Relaxed structures: In2AsSb

In In2AsSb, every In atom was replaced by Al or Ga. Each began in the structure of In2AsSb, and the atoms and the lattice relaxed within its symmetry.

In2AsSb (P3m1), relaxed in PBE+D4 (CP2K):
{"group": "P3m1", "cell": {"a": 4.476, "c": 7.385}, "sites": [["As", "1a", 0, 0, 0.3764], ["In", "1a", 0, 0, 0.0159], ["In", "1b", "1/3", "2/3", 0.4865], ["Sb", "1b", "1/3", "2/3", 0.8722]]}

Al2AsSb (P3m1), relaxed in PBE+D4 (CP2K):
{"group": "P3m1", "cell": {"a": 4.172, "c": 6.889}, "sites": [["Al", "1a", 0, 0, 0.0176], ["Al", "1b", "1/3", "2/3", 0.4849], ["As", "1a", 0, 0, 0.3764], ["Sb", "1b", "1/3", "2/3", 0.8721]]}

Ga2AsSb (P3m1), held on the lattice of In2AsSb, relaxed in PBEsol (VASP):
{"group": "P3m1", "cell": {"a": 4.449, "c": 7.326}, "sites": [["As", "1a", 0, 0, 0.3722], ["Ga", "1a", 0, 0, 0.0143], ["Ga", "1b", "1/3", "2/3", 0.4868], ["Sb", "1b", "1/3", "2/3", 0.8777]]}

Ga2AsSb (P3m1), held on the lattice of In2AsSb, relaxed in PBE+D4 (CP2K):
{"group": "P3m1", "cell": {"a": 4.476, "c": 7.383}, "sites": [["As", "1a", 0, 0, 0.3724], ["Ga", "1a", 0, 0, 0.0137], ["Ga", "1b", "1/3", "2/3", 0.4874], ["Sb", "1b", "1/3", "2/3", 0.8775]]}
